Relaxed structures: TaPb2

A uniaxial stress strained TaPb2 along [010]. Positive strain is tensile. The atoms and the rest of the lattice relaxed, so that the only stress is the imposed one.

TaPb2 (Fddd), +1% uniaxial strain along [010], relaxed in r2SCAN (VASP):
{"group": "Fddd", "origin": 2, "cell": {"a": 5.836, "b": 10.089, "c": 19.822}, "sites": [["Pb", "16f", 0.125, 0.292, 0.625], ["Pb", "16g", 0.125, 0.125, 0.0426], ["Ta", "16g", 0.125, 0.125, 0.4971]]}

TaPb2 (Fddd), +1% uniaxial strain along [010], relaxed in PBEsol (VASP):
{"group": "Fddd", "origin": 2, "cell": {"a": 5.774, "b": 10.014, "c": 19.659}, "sites": [["Pb", "16f", 0.125, 0.2928, 0.625], ["Pb", "16g", 0.125, 0.125, 0.0427], ["Ta", "16g", 0.125, 0.125, 0.4976]]}

TaPb2 (Fddd), +2% uniaxial strain along [010], relaxed in r2SCAN (VASP):
{"group": "Fddd", "origin": 2, "cell": {"a": 5.811, "b": 10.189, "c": 19.773}, "sites": [["Pb", "16f", 0.125, 0.2917, 0.625], ["Pb", "16g", 0.125, 0.125, 0.0425], ["Ta", "16g", 0.125, 0.125, 0.4974]]}

TaPb2 (Fddd), +2% uniaxial strain along [010], relaxed in PBEsol (VASP):
{"group": "Fddd", "origin": 2, "cell": {"a": 5.751, "b": 10.113, "c": 19.609}, "sites": [["Pb", "16f", 0.125, 0.2926, 0.625], ["Pb", "16g", 0.125, 0.125, 0.0426], ["Ta", "16g", 0.125, 0.125, 0.4978]]}

TaPb2 (Fddd), +3% uniaxial strain along [010], relaxed in r2SCAN (VASP):
{"group": "Fddd", "origin": 2, "cell": {"a": 5.786, "b": 10.289, "c": 19.724}, "sites": [["Pb", "16f", 0.125, 0.2915, 0.125], ["Pb", "16g", 0.125, 0.125, 0.5424], ["Ta", "16g", 0.125, 0.125, 0.2523]]}

TaPb2 (Fddd), +3% uniaxial strain along [010], relaxed in PBEsol (VASP):
{"group": "Fddd", "origin": 2, "cell": {"a": 5.728, "b": 10.212, "c": 19.557}, "sites": [["Pb", "16f", 0.125, 0.2924, 0.625], ["Pb", "16g", 0.125, 0.125, 0.0425], ["Ta", "16g", 0.125, 0.125, 0.4981]]}

TaPb2 (Fddd), +3% uniaxial strain along [010], other dimensions held, relaxed in r2SCAN (VASP):
{"group": "Fddd", "origin": 2, "cell": {"a": 5.861, "b": 10.289, "c": 19.869}, "sites": [["Pb", "16f", 0.125, 0.2913, 0.125], ["Pb", "16g", 0.125, 0.125, 0.542], ["Ta", "16g", 0.125, 0.125, 0.2527]]}

TaPb2 (Fddd), +3% uniaxial strain along [010], other dimensions held, relaxed in PBEsol (VASP):
{"group": "Fddd", "origin": 2, "cell": {"a": 5.797, "b": 10.212, "c": 19.708}, "sites": [["Pb", "16f", 0.125, 0.2922, 0.625], ["Pb", "16g", 0.125, 0.125, 0.0421], ["Ta", "16g", 0.125, 0.125, 0.4977]]}
